Computed properties of TaV5C4Si2 (P-3m1)

This crystal was modelled from TaTi5C4Si2 (P-3m1; itself made from Ti3C2Si by substitution) by replacing Ti by V.

How was it computed?
LDA: plane-wave DFT (VASP), gave the structure
PET-OMat-S: machine-learned potential, relaxed for itself

Computing times, on virtual CPUs of a shared server
Method | k-points | One run
LDA (VASP) | 13×13×2 | 3.3 min on 2 CPUs
LAK (VASP) | 13×13×2 | 10 min on 4 CPUs
PET-OMat-S | n/a | under 1 s on 1 CPU
One run is the wall time to compute the 12-atom cell from scratch, at fixed geometry with those k-points, plus any analysis of its bands, orbitals and charges, which differs between methods.

The density of states is a broadened average over interpolated bands, and can be 20% or more from the value at the Fermi level itself. The formation energy's elemental references include diamond-cubic C.

What does the calculation predict?
Method | Formation energy (eV/atom) | Volume per atom (Å³) | Bulk modulus (GPa) | Density of states within 0.4 eV of E_F (states/eV per atom)
LDA | −0.592 | 10.56 | n/a | 0.65
PET-OMat-S | −0.562 | 11.04 | 218 | n/a

It has no band gap in LDA, and the states at the Fermi level are mainly V d.

What is known of its stability?
At 0 K, PET-OMat-S finds no imaginary vibration in a supercell of 48 atoms.

Where are the atoms?
data_TaV5C4Si2
_symmetry_space_group_name_H-M 'P-3m1'
_symmetry_Int_Tables_number 164
_cell_length_a 2.946
_cell_length_b 2.946
_cell_length_c 16.858
_cell_angle_alpha 90
_cell_angle_beta 90
_cell_angle_gamma 120
loop_
_atom_site_label
_atom_site_fract_x
_atom_site_fract_y
_atom_site_fract_z
C1 0.3333 0.6667 0.4291
C2 0.3333 0.6667 0.0806
Si1 0 0 0.2558
V1 0.6667 0.3333 0.3671
V2 0.6667 0.3333 0.1441
V3 0 0 0.5
Ta1 0 0 0